Relaxed structures: Bi4Si3O12

In Bi4Si3O12, one Si atom in 6 was replaced by B or V. All runs used one cell of 38 atoms, in which the atoms and the lattice relaxed.

Bi4Si3O12 (I-43d), relaxed in r2SCAN (our DFT code):
{"group": "I-43d", "cell": {"a": 10.31}, "sites": [["Bi", "16c", 0.0839, 0.4161, 0.5839], ["O", "48e", 0.0379, 0.3822, 0.1902], ["Si", "12b", 0, 0.25, 0.875]]}

Bi4Si3O12 (I-43d), relaxed in BEEF-vdW (VASP):
{"group": "I-43d", "cell": {"a": 10.478}, "sites": [["Bi", "16c", 0.0853, 0.4147, 0.5853], ["O", "48e", 0.0394, 0.3822, 0.1914], ["Si", "12b", 0, 0.25, 0.875]]}

Bi4Si3O12 (I-43d), relaxed in r2SCAN+D3(BJ)-ATM (our DFT code):
{"group": "I-43d", "cell": {"a": 10.267}, "sites": [["Bi", "16c", 0.0826, 0.4174, 0.5826], ["O", "48e", 0.0377, 0.3816, 0.1904], ["Si", "12b", 0, 0.25, 0.875]]}

B substituting for Si in Bi4Si3O12 (I-43d), 1 in 6, spin-polarized, relaxed in r2SCAN (our DFT code):
{"group": "I-4", "cell": {"a": 10.205, "c": 10.233}, "sites": [["B", "2b", 0, 0, 0.5], ["Bi", "8g", 0.0781, 0.8359, 0.7828], ["Bi", "8g", 0.0806, 0.6738, 0.455], ["O", "8g", 0.0345, 0.6301, 0.0636], ["O", "8g", 0.0404, 0.8685, 0.183], ["O", "8g", 0.049, 0.8884, 0.58], ["O", "8g", 0.0544, 0.6218, 0.6618], ["O", "8g", 0.1855, 0.2875, 0.2607], ["O", "8g", 0.1951, 0.2137, 0.9971], ["Si", "2d", 0, 0.5, 0.75], ["Si", "8g", 0.1246, 0.7477, 0.1215]]}

B substituting for Si in Bi4Si3O12 (I-43d), 1 in 6, spin-polarized, relaxed in PBEsol (our DFT code):
{"group": "I-4", "cell": {"a": 10.188, "c": 10.195}, "sites": [["B", "2b", 0, 0, 0.5], ["Bi", "8g", 0.0777, 0.8349, 0.7845], ["Bi", "8g", 0.0787, 0.6747, 0.4535], ["O", "8g", 0.0351, 0.6289, 0.0608], ["O", "8g", 0.0417, 0.8694, 0.1842], ["O", "8g", 0.0503, 0.8879, 0.5788], ["O", "8g", 0.0548, 0.6237, 0.6625], ["O", "8g", 0.1827, 0.2884, 0.2605], ["O", "8g", 0.1939, 0.2133, 0.9993], ["Si", "2d", 0, 0.5, 0.75], ["Si", "8g", 0.1248, 0.7474, 0.1207]]}

B substituting for Si in Bi4Si3O12 (I-43d), 1 in 6, spin-polarized, relaxed in BEEF-vdW (VASP):
{"group": "I-4", "cell": {"a": 10.413, "c": 10.383}, "sites": [["B", "2b", 0, 0, 0.5], ["Bi", "8g", 0.0811, 0.8375, 0.784], ["Bi", "8g", 0.0829, 0.6687, 0.4556], ["O", "8g", 0.037, 0.6315, 0.064], ["O", "8g", 0.0423, 0.8674, 0.1844], ["O", "8g", 0.052, 0.6221, 0.6632], ["O", "8g", 0.0522, 0.8904, 0.576], ["O", "8g", 0.1859, 0.2875, 0.2625], ["O", "8g", 0.1932, 0.2112, 0.9973], ["Si", "2d", 0, 0.5, 0.75], ["Si", "8g", 0.1253, 0.7486, 0.1215]]}

B substituting for Si in Bi4Si3O12 (I-43d), 1 in 6, spin-polarized, relaxed in r2SCAN+D3(BJ)-ATM (our DFT code):
{"group": "I-4", "cell": {"a": 10.162, "c": 10.189}, "sites": [["B", "2b", 0, 0, 0.5], ["Bi", "8g", 0.0771, 0.8347, 0.7839], ["Bi", "8g", 0.0793, 0.6752, 0.4542], ["O", "8g", 0.0343, 0.6294, 0.0632], ["O", "8g", 0.04, 0.8689, 0.1824], ["O", "8g", 0.0478, 0.8875, 0.5805], ["O", "8g", 0.0555, 0.6219, 0.6617], ["O", "8g", 0.1855, 0.2875, 0.2603], ["O", "8g", 0.1954, 0.2139, 0.9979], ["Si", "2d", 0, 0.5, 0.75], ["Si", "8g", 0.1245, 0.7475, 0.1212]]}

B substituting for Si in Bi4Si3O12 (I-43d), 1 in 6, spin-polarized, relaxed in HSE06 (our DFT code):
{"group": "I-4", "cell": {"a": 10.224, "c": 10.289}, "sites": [["B", "2b", 0, 0, 0.5], ["Bi", "8g", 0.0807, 0.8387, 0.7796], ["Bi", "8g", 0.0835, 0.6714, 0.4585], ["O", "8g", 0.0345, 0.6303, 0.0639], ["O", "8g", 0.0408, 0.868, 0.1836], ["O", "8g", 0.0479, 0.8889, 0.58], ["O", "8g", 0.0545, 0.6214, 0.6623], ["O", "8g", 0.1848, 0.2884, 0.2607], ["O", "8g", 0.1952, 0.2133, 0.9956], ["Si", "2d", 0, 0.5, 0.75], ["Si", "8g", 0.1245, 0.7474, 0.1222]]}

V substituting for Si in Bi4Si3O12 (I-43d), 1 in 6, spin-polarized, relaxed in r2SCAN (our DFT code):
{"group": "I-4", "cell": {"a": 10.396, "c": 10.307}, "sites": [["Bi", "8g", 0.0868, 0.8319, 0.7941], ["Bi", "8g", 0.0871, 0.6627, 0.4605], ["O", "8g", 0.0355, 0.8674, 0.1893], ["O", "8g", 0.0407, 0.6344, 0.0676], ["O", "8g", 0.0632, 0.6147, 0.6636], ["O", "8g", 0.072, 0.871, 0.5863], ["O", "8g", 0.1844, 0.2095, 0.9898], ["O", "8g", 0.197, 0.2878, 0.2531], ["Si", "2d", 0, 0.5, 0.75], ["Si", "8g", 0.1245, 0.7529, 0.1279], ["V", "2b", 0, 0, 0.5]]}

V substituting for Si in Bi4Si3O12 (I-43d), 1 in 6, spin-polarized, relaxed in PBEsol (our DFT code):
{"group": "I-4", "cell": {"a": 10.362, "c": 10.264}, "sites": [["Bi", "8g", 0.0843, 0.8306, 0.795], ["Bi", "8g", 0.0859, 0.664, 0.4583], ["O", "8g", 0.0363, 0.8691, 0.1915], ["O", "8g", 0.0418, 0.6327, 0.0671], ["O", "8g", 0.0636, 0.6168, 0.6642], ["O", "8g", 0.073, 0.8704, 0.5845], ["O", "8g", 0.1821, 0.2083, 0.9914], ["O", "8g", 0.1966, 0.2877, 0.2515], ["Si", "2d", 0, 0.5, 0.75], ["Si", "8g", 0.1246, 0.7533, 0.1281], ["V", "2b", 0, 0, 0.5]]}

V substituting for Si in Bi4Si3O12 (I-43d), 1 in 6, spin-polarized, relaxed in BEEF-vdW (VASP):
{"group": "I-4", "cell": {"a": 10.57, "c": 10.479}, "sites": [["Bi", "8g", 0.0879, 0.8331, 0.7928], ["Bi", "8g", 0.089, 0.6609, 0.462], ["O", "8g", 0.0365, 0.8671, 0.1891], ["O", "8g", 0.0428, 0.6343, 0.0694], ["O", "8g", 0.062, 0.6146, 0.6649], ["O", "8g", 0.0698, 0.8704, 0.5848], ["O", "8g", 0.1844, 0.2078, 0.9889], ["O", "8g", 0.1987, 0.2888, 0.2527], ["Si", "2d", 0, 0.5, 0.75], ["Si", "8g", 0.1245, 0.7531, 0.1285], ["V", "2b", 0, 0, 0.5]]}

V substituting for Si in Bi4Si3O12 (I-43d), 1 in 6, spin-polarized, relaxed in r2SCAN+D3(BJ)-ATM (our DFT code):
{"group": "I-4", "cell": {"a": 10.352, "c": 10.26}, "sites": [["Bi", "8g", 0.0854, 0.8308, 0.795], ["Bi", "8g", 0.0859, 0.6638, 0.459], ["O", "8g", 0.0353, 0.868, 0.1896], ["O", "8g", 0.0406, 0.6339, 0.0679], ["O", "8g", 0.0629, 0.6154, 0.6633], ["O", "8g", 0.073, 0.8708, 0.5862], ["O", "8g", 0.184, 0.2095, 0.9903], ["O", "8g", 0.1974, 0.2875, 0.2525], ["Si", "2d", 0, 0.5, 0.75], ["Si", "8g", 0.1245, 0.7531, 0.128], ["V", "2b", 0, 0, 0.5]]}

V substituting for Si in Bi4Si3O12 (I-43d), 1 in 6, spin-polarized, relaxed in HSE06 (our DFT code):
{"group": "I-4", "cell": {"a": 10.44, "c": 10.368}, "sites": [["Bi", "8g", 0.0901, 0.6598, 0.4642], ["Bi", "8g", 0.0902, 0.8349, 0.791], ["O", "8g", 0.0358, 0.8662, 0.1889], ["O", "8g", 0.0407, 0.6353, 0.0667], ["O", "8g", 0.0642, 0.6134, 0.6641], ["O", "8g", 0.0698, 0.872, 0.5869], ["O", "8g", 0.1851, 0.2096, 0.9887], ["O", "8g", 0.1954, 0.2886, 0.2545], ["Si", "2d", 0, 0.5, 0.75], ["Si", "8g", 0.1244, 0.7524, 0.1277], ["V", "2b", 0, 0, 0.5]]}
